Relaxed structures: V2Al5Fe

Hydrostatic pressure was applied to V2Al5Fe. The atoms and the lattice relaxed at each pressure.

V2Al5Fe (Cmmm), at 2.5 GPa, spin-polarized, relaxed in PBEsol (GPAW):
{"group": "Cmmm", "cell": {"a": 5.285, "b": 7.953, "c": 5.289}, "sites": [["Al", "2d", 0, 0, 0.5], ["Al", "8m", 0.25, 0.25, 0.2447], ["Fe", "2b", 0, 0.5, 0], ["V", "2a", 0, 0, 0], ["V", "2c", 0, 0.5, 0.5]]}

V2Al5Fe (Cmmm), at 5 GPa, spin-polarized, relaxed in PBEsol (GPAW):
{"group": "Cmmm", "cell": {"a": 5.255, "b": 7.906, "c": 5.259}, "sites": [["Al", "2d", 0, 0, 0.5], ["Al", "8m", 0.25, 0.25, 0.2447], ["Fe", "2b", 0, 0.5, 0], ["V", "2a", 0, 0, 0], ["V", "2c", 0, 0.5, 0.5]]}

V2Al5Fe (Cmmm), at 10 GPa, spin-polarized, relaxed in PBEsol (GPAW):
{"group": "Cmmm", "cell": {"a": 5.197, "b": 7.825, "c": 5.2}, "sites": [["Al", "2d", 0, 0, 0.5], ["Al", "8m", 0.25, 0.25, 0.2447], ["Fe", "2b", 0, 0.5, 0], ["V", "2a", 0, 0, 0], ["V", "2c", 0, 0.5, 0.5]]}
